Relaxed structures: Sc3Cu2Zn

One point defect at a time was put into Sc3Cu2Zn: Cu vacancy (site 3 of 3); Zn vacancy. The perfect cell has 36 atoms. Its lattice was held, and the atoms relaxed.

A neutral Cu vacancy (site 3 of 3) in Sc3Cu2Zn (P-3m1), 36-atom cell, relaxed in r2SCAN:
{"group": "P31m", "cell": {"a": 8.007, "c": 11.324}, "sites": [["Cu", "2b", "1/3", "2/3", 0.1728], ["Cu", "3c", 0, 0.3391, 0.4944], ["Cu", "3c", 0, 0.3408, 0.9964], ["Cu", "3c", 0, 0.6631, 0.8312], ["Sc", "1a", 0, 0, 0.4156], ["Sc", "1a", 0, 0, 0.9242], ["Sc", "2b", "1/3", "2/3", 0.4179], ["Sc", "2b", "1/3", "2/3", 0.9218], ["Sc", "3c", 0, 0.3265, 0.2434], ["Sc", "3c", 0, 0.3329, 0.7538], ["Sc", "3c", 0, 0.6659, 0.0802], ["Sc", "3c", 0, 0.6688, 0.5839], ["Zn", "1a", 0, 0, 0.6737], ["Zn", "2b", "1/3", "2/3", 0.6709], ["Zn", "3c", 0, 0.6585, 0.3326]]}

A neutral Cu vacancy (site 3 of 3) in Sc3Cu2Zn (P-3m1), 36-atom cell, relaxed in PBEsol:
{"group": "P31m", "cell": {"a": 7.939, "c": 11.224}, "sites": [["Cu", "2b", "1/3", "2/3", 0.1734], ["Cu", "3c", 0, 0.3385, 0.4949], ["Cu", "3c", 0, 0.3409, 0.9964], ["Cu", "3c", 0, 0.6638, 0.8308], ["Sc", "1a", 0, 0, 0.4152], ["Sc", "1a", 0, 0, 0.9247], ["Sc", "2b", "1/3", "2/3", 0.4181], ["Sc", "2b", "1/3", "2/3", 0.9218], ["Sc", "3c", 0, 0.3254, 0.2432], ["Sc", "3c", 0, 0.3328, 0.7536], ["Sc", "3c", 0, 0.6662, 0.0803], ["Sc", "3c", 0, 0.6688, 0.5838], ["Zn", "1a", 0, 0, 0.6735], ["Zn", "2b", "1/3", "2/3", 0.671], ["Zn", "3c", 0, 0.6576, 0.3322]]}

A neutral Zn vacancy in Sc3Cu2Zn (P-3m1), 36-atom cell, relaxed in r2SCAN:
{"group": "P31m", "cell": {"a": 8.007, "c": 11.324}, "sites": [["Cu", "1a", 0, 0, 0.1785], ["Cu", "2b", "1/3", "2/3", 0.1706], ["Cu", "3c", 0, 0.3418, 0.4927], ["Cu", "3c", 0, 0.3427, 0.994], ["Cu", "3c", 0, 0.6446, 0.8325], ["Sc", "1a", 0, 0, 0.4249], ["Sc", "1a", 0, 0, 0.9217], ["Sc", "2b", "1/3", "2/3", 0.418], ["Sc", "2b", "1/3", "2/3", 0.921], ["Sc", "3c", 0, 0.3181, 0.7512], ["Sc", "3c", 0, 0.3343, 0.2435], ["Sc", "3c", 0, 0.6667, 0.5856], ["Sc", "3c", 0, 0.6717, 0.079], ["Zn", "2b", "1/3", "2/3", 0.6742], ["Zn", "3c", 0, 0.6663, 0.3338]]}

A neutral Zn vacancy in Sc3Cu2Zn (P-3m1), 36-atom cell, relaxed in PBEsol:
{"group": "P31m", "cell": {"a": 7.939, "c": 11.224}, "sites": [["Cu", "1a", 0, 0, 0.1789], ["Cu", "2b", "1/3", "2/3", 0.1711], ["Cu", "3c", 0, 0.3416, 0.9939], ["Cu", "3c", 0, 0.3423, 0.4929], ["Cu", "3c", 0, 0.6439, 0.8322], ["Sc", "1a", 0, 0, 0.4258], ["Sc", "1a", 0, 0, 0.922], ["Sc", "2b", "1/3", "2/3", 0.418], ["Sc", "2b", "1/3", "2/3", 0.921], ["Sc", "3c", 0, 0.317, 0.7507], ["Sc", "3c", 0, 0.3341, 0.2437], ["Sc", "3c", 0, 0.6669, 0.5855], ["Sc", "3c", 0, 0.6714, 0.0792], ["Zn", "2b", "1/3", "2/3", 0.6741], ["Zn", "3c", 0, 0.6668, 0.3335]]}
